TiNb3Ru6Al2 (P-3m1)

The starting structure is that of NbRu2Al (Fm-3m), with 1/3 of the Al replaced by Ti in one ordered arrangement.

How was it computed?
Structure relaxed by PBEsol in the program Quantum ESPRESSO. Relaxed separately: the machine-learned potential PET-OMat-S.

Computing times, on virtual CPUs of a shared server
Method | k-points | One run
PBEsol (Quantum ESPRESSO) | 8×8×3 | 2.5 min on 8 CPUs
r2SCAN (VASP) | 8×8×3 | not given
PET-OMat-S | n/a | under 1 s on 1 CPU
One run is the wall time to compute the 12-atom cell from scratch, at fixed geometry with those k-points, plus any analysis of its bands, orbitals and charges, which differs between methods.

The density of states is a broadened average over interpolated bands, and can be 20% or more from the value at the Fermi level itself. The orbitals' densities at the program's own Fermi level add up to more than the PBEsol density of states. Two such values in three are over 10% too low, and some by half.

Where are the atoms?
The crystal is trigonal (P-3m1). Its primitive cell in extended XYZ format, in Å:
12
Lattice="4.3368 0 0 -2.1684 3.7558 0 0 0 10.6672" pbc="T T T"
Al 2.168 1.252 7.097
Al 0 2.504 3.57
Ti 0 0 0
Nb 0 0 5.334
Nb 2.168 1.252 1.816
Nb 0 2.504 8.851
Ru 0 2.504 6.215
Ru 2.168 1.252 4.452
Ru 0 0 2.67
Ru 0 2.504 0.894
Ru 2.168 1.252 9.773
Ru 0 0 7.997

What is known of its stability?
At 0 K, PBEsol in the program VASP finds no imaginary vibration at the zone centre.

What does the calculation predict?
Property | Method and value
Formation energy (eV/atom) | PBEsol gives −0.586, PET-OMat-S gives −0.563
Volume per atom (Å³) | PBEsol gives 14.48, PET-OMat-S gives 15.06
Bulk modulus (GPa) | PET-OMat-S gives 217
Density of states within 0.4 eV of E_F (states/eV per atom) | PBEsol gives 0.30
Highest phonon at Γ (cm⁻¹) | PET-OMat-S gives 299

It has no band gap in PBEsol, and the states at the Fermi level are mainly Ru d and Nb d.